Relaxed structures: ScVO4

A uniaxial stress strained ScVO4 along [010]. Positive strain is tensile. Indices refer to the conventional cell of the ordered crystal (P2/c). The atoms and the rest of the lattice relaxed, so that the only stress is the imposed one.

ScVO4 (P2/c), relaxed in r2SCAN+D3(BJ)-ATM:
{"group": "P2/c", "cell": {"a": 4.743, "b": 5.218, "c": 4.942, "beta": 97.11}, "sites": [["O", "4g", 0.2508, 0.095, 0.099], ["O", "4g", 0.2646, 0.4227, 0.4964], ["Sc", "2e", 0, 0.2474, 0.75], ["V", "2f", 0.5, 0.3025, 0.25]]}

ScVO4 (P2/c), -0.8% uniaxial strain along [010], relaxed in r2SCAN:
{"group": "P2/c", "cell": {"a": 4.756, "b": 5.207, "c": 4.958, "beta": 97.16}, "sites": [["O", "4g", 0.2509, 0.0947, 0.0994], ["O", "4g", 0.2646, 0.423, 0.4957], ["Sc", "2e", 0, 0.2479, 0.75], ["V", "2f", 0.5, 0.3024, 0.25]]}

ScVO4 (P2/c), -0.8% uniaxial strain along [010], relaxed in PBEsol:
{"group": "P2/c", "cell": {"a": 4.755, "b": 5.148, "c": 4.945, "beta": 97.83}, "sites": [["O", "4g", 0.2481, 0.091, 0.104], ["O", "4g", 0.264, 0.426, 0.4953], ["Sc", "2e", 0, 0.2483, 0.75], ["V", "2f", 0.5, 0.304, 0.25]]}

ScVO4 (P2/c), -1.6% uniaxial strain along [010], relaxed in r2SCAN:
{"group": "P2/c", "cell": {"a": 4.763, "b": 5.165, "c": 4.969, "beta": 97.36}, "sites": [["O", "4g", 0.2506, 0.0923, 0.1007], ["O", "4g", 0.2639, 0.4246, 0.4935], ["Sc", "2e", 0, 0.2485, 0.75], ["V", "2f", 0.5, 0.3019, 0.25]]}

ScVO4 (P2/c), -1.6% uniaxial strain along [010], relaxed in PBEsol:
{"group": "P2/c", "cell": {"a": 4.763, "b": 5.107, "c": 4.957, "beta": 98.04}, "sites": [["O", "4g", 0.2477, 0.0887, 0.1057], ["O", "4g", 0.2635, 0.4275, 0.4934], ["Sc", "2e", 0, 0.2487, 0.75], ["V", "2f", 0.5, 0.3038, 0.25]]}

ScVO4 (P2/c), -2.4% uniaxial strain along [010], relaxed in r2SCAN:
{"group": "P2/c", "cell": {"a": 4.771, "b": 5.123, "c": 4.981, "beta": 97.54}, "sites": [["O", "4g", 0.2503, 0.09, 0.1021], ["O", "4g", 0.2634, 0.4261, 0.4914], ["Sc", "2e", 0, 0.2491, 0.75], ["V", "2f", 0.5, 0.3016, 0.25]]}

ScVO4 (P2/c), -2.4% uniaxial strain along [010], relaxed in PBEsol:
{"group": "P2/c", "cell": {"a": 4.772, "b": 5.065, "c": 4.969, "beta": 98.26}, "sites": [["O", "4g", 0.2473, 0.0865, 0.1075], ["O", "4g", 0.2631, 0.429, 0.4916], ["Sc", "2e", 0, 0.249, 0.75], ["V", "2f", 0.5, 0.3037, 0.25]]}

ScVO4 (P2/c), -2.4% uniaxial strain along [010], relaxed in r2SCAN+D3(BJ)-ATM:
{"group": "P2/c", "cell": {"a": 4.765, "b": 5.094, "c": 4.977, "beta": 97.64}, "sites": [["O", "4g", 0.2499, 0.0882, 0.1029], ["O", "4g", 0.2629, 0.427, 0.4904], ["Sc", "2e", 0, 0.2491, 0.75], ["V", "2f", 0.5, 0.3014, 0.25]]}

ScVO4 (P2/c), -2.4% uniaxial strain along [010], other dimensions held, relaxed in r2SCAN:
{"group": "P2/c", "cell": {"a": 4.75, "b": 5.123, "c": 4.948, "beta": 96.97}, "sites": [["O", "4g", 0.2505, 0.0896, 0.101], ["O", "4g", 0.263, 0.4262, 0.4918], ["Sc", "2e", 0, 0.2479, 0.75], ["V", "2f", 0.5, 0.3005, 0.25]]}

ScVO4 (P2/c), -2.4% uniaxial strain along [010], other dimensions held, relaxed in PBEsol:
{"group": "P2/c", "cell": {"a": 4.747, "b": 5.065, "c": 4.934, "beta": 97.58}, "sites": [["O", "4g", 0.2479, 0.0859, 0.1056], ["O", "4g", 0.2625, 0.4292, 0.4917], ["Sc", "2e", 0, 0.2482, 0.75], ["V", "2f", 0.5, 0.3022, 0.25]]}
